Orthorhombic CaLa3Pt2 from first principles

The starting structure is a calculated one from the Alexandria database (agm005604561).

We optimised the atoms and lattice with plane-wave PBEsol, keeping the symmetry. We then ran the hybrid HSE06 on the result. For comparison we relaxed it with the machine-learned potential PET-OMat-S and r2SCAN.

Computing times, on virtual CPUs of a shared AMD EPYC server
Method | k-points | One run
PBEsol | 6×3×4 | 77 s on 1 CPU
r2SCAN | 6×3×4 | 66 s on 1 CPU
HSE06 | 6×3×4 | 1.8 min on 6 CPUs
PET-OMat-S | n/a | under 1 s on 1 CPU
One run is the wall time to compute the 12-atom cell from scratch, at fixed geometry with those k-points, plus any analysis of its bands, orbitals and charges, which differs between methods.

HSE06 tends to make a metal's bands too wide and its moments too large, so a GGA is often nearer to measurement. The density of states is a broadened average over interpolated bands, and can be 20% or more from the value at the Fermi level itself.

The crystal is orthorhombic (Pmc21). Its primitive cell in POSCAR format:
CaLa3Pt2
1.0
4.918 0 0
0 9.0193 0
0 0 7.3921
Ca La Pt
2 6 4
Direct
0 0.0818 0.9985
0 0.9182 0.4985
0 0.3368 0.6403
0 0.6632 0.1403
0.5 0.1596 0.3428
0.5 0.8404 0.8428
0.5 0.4126 0.9935
0.5 0.5874 0.4935
0 0.3406 0.2438
0 0.6594 0.7438
0.5 0.1651 0.7435
0.5 0.8349 0.2435

At 0 K, PBEsol finds no imaginary vibration at the zone centre.

Property | PBEsol | HSE06 | PET-OMat-S | r2SCAN
Formation energy (eV/atom) | −0.752 | n/a | −0.805 | −0.877
Volume per atom (Å³) | 27.32 | n/a | 28.78 | 28.59
Bulk modulus (GPa) | 54 | n/a | 48 | 51
Density of states within 0.4 eV of E_F (states/eV per atom) | 0.97 | 0.74 | n/a | 0.93
Shear modulus (GPa) | 16 | n/a | 12 | 16
Debye temperature from elasticity (K) | 153 | n/a | 135 | 151
Highest phonon at Γ (cm⁻¹) | 180 | n/a | 175 | 178

It has no band gap in PBEsol. It has none in HSE06 either.